Tetragonal Ba2In5Al3 from first principles

The starting structure is a calculated one from the Alexandria database (agm003343595).

Method
The geometry is from r2SCAN (VASP, 520 eV cutoff) under symmetry constraints. Single-point runs followed with LDA (VASP). Values from PBEsol (GPAW) and the machine-learned potential PET-OMAD-S follow a separate relaxation.

Computing times, on virtual CPUs of a shared Intel Xeon server
Method | k-points | One run
r2SCAN (VASP) | 7×7×3 | not given
r2SCAN (GPAW) | 7×7×3 | 9.2 min on 6 CPUs
PBEsol (GPAW) | 7×7×3 | 2.5 min on 2 CPUs
LDA (VASP) | 7×7×3 | not given
r2SCAN+D3(BJ) (VASP) | 7×7×3 | not given
TM (VASP) | 7×7×3 | not given
PET-OMAD-S | n/a | under 1 s on 1 CPU
One run is the wall time to compute the 10-atom cell from scratch, at fixed geometry with those k-points, plus any analysis of its bands, orbitals and charges, which differs between methods.

The density of states is a broadened average over interpolated bands, and can be 20% or more from the value at the Fermi level itself.

Properties
Method | Formation energy (eV/atom) | Volume per atom (Å³) | Bulk modulus (GPa) | Density of states within 0.4 eV of E_F (states/eV per atom)
r2SCAN | −0.409 | 27.51 | n/a | 0.27
PBEsol | −0.335 | 26.55 | n/a | 0.30
PET-OMAD-S | −0.318 | 26.68 | 43 | n/a
LDA | n/a | n/a | n/a | 0.32

It has no band gap in r2SCAN.

Stability
At 0 K, PET-OMAD-S finds no imaginary vibration in a supercell of 40 atoms.

Structure
The crystal is tetragonal (P-4m2). Its primitive cell in extended XYZ format, in Å:
10
Lattice="4.8405 0 0 0 4.8405 0 0 0 11.7415" pbc="T T T"
Al 0 0 5.871
Al 0 2.42 7.286
Al 2.42 0 4.455
In 0 0 0
In 2.42 2.42 0
In 2.42 2.42 5.871
In 0 2.42 10.021
In 2.42 0 1.721
Ba 0 2.42 3.06
Ba 2.42 0 8.681